Relaxed structures: CuIn5Se8

In CuIn5Se8, one In atom in 10 (6-fold site) was replaced by Co or Cd. All runs used one cell of 28 atoms, in which the atoms and the lattice relaxed.

CuIn5Se8 (I-4m2), relaxed in r2SCAN:
{"group": "I-4m2", "cell": {"a": 7.966, "c": 11.265}, "sites": [["Cu", "2b", 0, 0, 0.5], ["In", "2c", 0, 0.5, 0.25], ["In", "8i", 0, 0.2635, 0.8683], ["Se", "8i", 0, 0.2314, 0.1157], ["Se", "8i", 0, 0.2532, 0.6266]]}

CuIn5Se8 (I-4m2), relaxed in PBEsol:
{"group": "I-4m2", "cell": {"a": 7.919, "c": 11.196}, "sites": [["Cu", "2b", 0, 0, 0.5], ["In", "2c", 0, 0.5, 0.25], ["In", "8i", 0, 0.2638, 0.8681], ["Se", "8i", 0, 0.2303, 0.1152], ["Se", "8i", 0, 0.2516, 0.6257]]}

Co substituting for In (6-fold site) in CuIn5Se8 (I-4m2), 1 in 10, relaxed in r2SCAN:
28
Lattice="5.5687 0 5.5687 5.573 -0.0032 -5.573 -0.0032 11.1249 0.0032" pbc="T T T"
Cu 5.524 5.459 -5.524
Se 4.291 1.268 -4.291
Se 6.876 9.834 -4.26
Se 4.174 6.965 -4.174
In 7.027 1.507 -4.083
In 4.107 9.656 -4.107
Se 6.946 4.199 -3.902
In 2.837 2.85 -2.837
In 8.332 8.256 -2.763
In 9.652 1.507 -1.458
In 4.135 6.974 -1.481
In 1.463 9.645 -1.463
Se 6.947 1.682 -1.379
Co 6.987 4.144 -1.419
Se 9.47 4.199 -1.377
Se 1.411 6.862 -1.411
Se 4.191 9.707 -1.398
Se 1.3 1.371 -1.3
Se 4.499 4.225 -1.32
Se 6.895 6.608 -1.326
Se 9.829 9.834 -1.308
Cu 5.614 0.109 -0.045
Se 6.889 4.225 1.069
Se 4.295 6.846 1.274
Se 4.156 1.407 1.413
In 7.05 6.974 1.434
Se 6.967 9.707 1.378
In 4.093 4.107 1.476

Co substituting for In (6-fold site) in CuIn5Se8 (I-4m2), 1 in 10, relaxed in PBEsol:
28
Lattice="5.5283 0 5.5283 5.5398 -0.0093 -5.5398 -0.0093 11.0439 0.0093" pbc="T T T"
Cu 5.477 5.402 -5.477
Se 4.273 1.247 -4.273
Se 4.152 6.903 -4.152
Se 6.825 9.761 -4.235
In 6.988 1.49 -4.064
In 4.075 9.58 -4.075
Se 6.885 4.175 -3.851
In 2.832 2.841 -2.832
In 8.267 8.178 -2.739
In 9.593 1.49 -1.46
In 4.1 6.922 -1.47
In 1.451 9.57 -1.451
Se 6.893 1.689 -1.365
Co 6.931 4.114 -1.403
Se 9.379 4.175 -1.357
Se 1.386 6.782 -1.386
Se 4.173 9.644 -1.376
Se 1.293 1.363 -1.293
Se 4.509 4.193 -1.308
Se 6.841 6.518 -1.312
Se 9.763 9.761 -1.296
Cu 5.584 0.115 -0.056
Se 6.836 4.193 1.019
Se 4.265 6.796 1.263
Se 4.14 1.382 1.388
In 6.998 6.922 1.428
Se 6.904 9.644 1.355
In 4.06 4.074 1.468

Cd substituting for In (6-fold site) in CuIn5Se8 (I-4m2), 1 in 10, relaxed in r2SCAN:
28
Lattice="5.6337 0 5.6337 5.6177 0.0168 -5.6177 0.0167 11.2803 -0.0167" pbc="T T T"
Se 4.291 1.331 -4.291
Se 4.226 7.08 -4.226
In 4.162 9.819 -4.162
In 7.077 1.518 -4.123
In 2.772 2.863 -2.772
In 8.43 8.499 -2.796
Cd 7.1 4.169 -1.466
In 4.183 7.107 -1.484
In 1.49 9.806 -1.49
Se 7.052 1.395 -1.418
In 9.756 1.518 -1.443
Se 1.444 7.084 -1.444
Se 4.213 9.85 -1.435
Se 1.289 1.292 -1.289
Se 4.318 4.347 -1.299
Se 6.941 6.977 -1.307
Cu 0.042 5.607 -0.042
Cu 5.652 11.281 -0.018
Se 6.932 4.347 1.316
Se 4.326 6.967 1.308
Se 1.318 9.984 1.283
Se 4.202 1.419 1.432
Se 1.442 4.209 1.385
Se 7.069 9.85 1.421
In 4.165 4.165 1.469
In 7.118 7.107 1.451
Se 4.249 4.209 4.192
Se 4.35 9.984 4.316

Cd substituting for In (6-fold site) in CuIn5Se8 (I-4m2), 1 in 10, relaxed in PBEsol:
28
Lattice="5.5981 0 5.5981 5.5745 0.0211 -5.5745 0.021 11.2177 -0.021" pbc="T T T"
Se 4.262 1.32 -4.262
Se 4.207 7.034 -4.207
In 7.027 1.52 -4.086
In 4.132 9.764 -4.132
In 2.75 2.849 -2.75
In 8.372 8.458 -2.773
Cd 7.056 4.144 -1.458
In 4.155 7.074 -1.476
In 1.485 9.743 -1.485
Se 6.988 1.396 -1.39
In 9.684 1.52 -1.428
Se 1.427 7.03 -1.427
Se 4.198 9.804 -1.415
Se 1.273 1.28 -1.273
Se 4.305 4.327 -1.287
Se 6.894 6.92 -1.296
Cu 0.041 5.583 -0.041
Cu 5.614 11.216 -0.016
Se 6.885 4.327 1.293
Se 4.304 6.921 1.294
Se 1.309 9.939 1.268
Se 4.183 1.405 1.415
Se 1.425 4.2 1.374
In 7.074 7.074 1.443
Se 7.013 9.804 1.4
In 4.137 4.139 1.461
Se 4.224 4.2 4.174
Se 4.33 9.939 4.289
